Monoclinic Sn3Ge5Pb6 from first principles

Sn3Ge5Pb6 was modelled from Sn3Ge5Si6 (Cm; itself made from Si by substitution) by replacing Si by Pb.

Method
Structure relaxed by r2SCAN in the program VASP. Also run on that structure: SG4 (VASP). Relaxed separately: PBEsol (Quantum ESPRESSO) and the machine-learned potential PET-MAD-S 1.6.

Computing times, on virtual CPUs of a shared AMD EPYC server
Method | k-points | One run
r2SCAN (VASP) | 7×7×2 | not given
PBEsol (Quantum ESPRESSO) | 7×7×2 | 20 min on 16 CPUs
SG4 (VASP) | 7×7×2 | not given
PET-MAD-S 1.6 | n/a | under 1 s on 1 CPU
One run is the wall time to compute the 14-atom cell from scratch, at fixed geometry with those k-points, plus any analysis of its bands, orbitals and charges, which differs between methods.

SG4 is a GGA for solids, built on the semiclassical atom's expansion to fourth order. The density of states is a broadened average over interpolated bands, and can be 20% or more from the value at the Fermi level itself.

Structure
Monoclinic, Cm (No. 8), with a = 15.045 Å, b = 4.509 Å, c = 13.790 Å, β = 96.4°
Pb 2a (0.9210, 0, 0.2107), 2a (0.6762, 0, 0.4693), 2a (0.2198, 0, 0.3415), 2a (0.7819, 0, 0.6646), 2a (0.3639, 0, 0.9386), 2a (0.1076, 0, 0.1496)
Ge 2a (0.3966, 0, 0.3210), 2a (0.2493, 0, 0.7681), 2a (0.5431, 0, 0.8954), 2a (0.8123, 0, 0.0350), 2a (0.6482, 0, 0.0479)
Sn 2a (0.9644, 0, 0.6148), 2a (0.4891, 0, 0.4969), 2a (0.0767, 0, 0.7969)

Properties
Formation energy (eV/atom): r2SCAN gives 0.161, PBEsol gives 0.211, PET-MAD-S 1.6 gives 0.157
Volume per atom (Å³): r2SCAN gives 33.20, PBEsol gives 32.75, PET-MAD-S 1.6 gives 33.30
Bulk modulus (GPa): PET-MAD-S 1.6 gives 44
Density of states within 0.4 eV of E_F (states/eV per atom): r2SCAN gives 0.15, PBEsol gives 0.18, SG4 gives 0.19

It has no band gap in r2SCAN, and the states at the Fermi level are mainly Pb p and Ge p.

Stability
At 0 K, PET-MAD-S 1.6 finds no imaginary vibration in a supercell of 56 atoms. In r2SCAN it is unstable against its elements.